Computed properties of Li4Hf2TaV (Pmm2)

This crystal was modelled from Li2ScTa (Pmm2; itself made from HfZr by substitution) by replacing Sc by Hf, then making a 1 + 1 superlattice of Ta and V (010) planes ({0001} on the underlying hexagonal axes).

Method
PBEsol: plane-wave DFT (VASP), gave the structure
PET-OMAD-S: machine-learned potential, relaxed for itself

Computing times, on virtual CPUs of a shared server
Method | k-points | One run
PBEsol (VASP) | 12×7×3 | not given
MS2 (GPAW) | 12×7×3 | 2.8 min on 8 CPUs
PET-OMAD-S | n/a | under 1 s on 1 CPU
One run is the wall time to compute the 8-atom cell from scratch, at fixed geometry with those k-points, plus any analysis of its bands, orbitals and charges, which differs between methods.

A machine-learned potential finds that this structure, once disturbed, distorts and gains at least 22 meV per atom. The density of states is a broadened average over interpolated bands, and can be 20% or more from the value at the Fermi level itself.

Structure
The crystal is orthorhombic (Pmm2). Its primitive cell in extended XYZ format, in Å:
8
Lattice="0 -2.7995 0 -4.7883 0 0 0 0 -10.553" pbc="T T T"
Li -0.043 0 -10.548
Li -0.043 0 -5.282
Li -2.338 -1.4 -10.502
Li -2.338 -1.4 -5.327
Hf -4.055 -1.4 -7.915
Hf -3.975 -1.4 -2.638
V -1.581 0 -7.915
Ta -1.587 0 -2.638

Properties
Method | Formation energy (eV/atom) | Volume per atom (Å³) | Bulk modulus (GPa) | Density of states within 0.4 eV of E_F (states/eV per atom)
PBEsol | 0.401 | 17.68 | n/a | 0.78
PET-OMAD-S | 0.418 | 17.81 | 62 | n/a

It has no band gap in PBEsol, and the states at the Fermi level are mainly V d and Hf d. All-electron RPBE in the program Elk has no result, as it failed a test of convergence.

Stability
At 0 K, local-orbital PBE in the program CP2K finds no imaginary vibration at the zone centre, though PET-OMAD-S finds it unstable, with imaginary vibration in a supercell of 64 atoms (down to 114i cm⁻¹). In PBEsol it is unstable against its elements.